Relaxed structures: HfC

In HfC, every Hf atom was replaced by Cr, Zr or Nb. Each began in the structure of HfC, and the atoms and the lattice relaxed within its symmetry.

CrC (Fm-3m), spin-polarized, relaxed in PBEsol (Quantum ESPRESSO):
{"group": "Fm-3m", "cell": {"a": 4.037}, "sites": [["C", "4b", 0, 0, 0.5], ["Cr", "4a", 0, 0, 0]]}

CrC (Fm-3m), spin-polarized, relaxed in LDA (VASP) (doubtful):
{"group": "Fm-3m", "cell": {"a": 4.012}, "sites": [["C", "4b", 0, 0, 0.5], ["Cr", "4a", 0, 0, 0]]}

CrC (Fm-3m), spin-polarized, relaxed in r2SCAN (VASP) (doubtful):
{"group": "Fm-3m", "cell": {"a": 4.148}, "sites": [["C", "4b", 0, 0, 0.5], ["Cr", "4a", 0, 0, 0]]}

NbC (Fm-3m), relaxed in LDA (VASP):
{"group": "Fm-3m", "cell": {"a": 4.454}, "sites": [["C", "4b", 0, 0, 0.5], ["Nb", "4a", 0, 0, 0]]}

NbC (Fm-3m), held on the lattice of HfC, relaxed in PBEsol (Quantum ESPRESSO):
{"group": "Fm-3m", "cell": {"a": 4.609}, "sites": [["C", "4b", 0, 0, 0.5], ["Nb", "4a", 0, 0, 0]]}

NbC (Fm-3m), held on the lattice of HfC, relaxed in r2SCAN (VASP):
{"group": "Fm-3m", "cell": {"a": 4.634}, "sites": [["C", "4b", 0, 0, 0.5], ["Nb", "4a", 0, 0, 0]]}
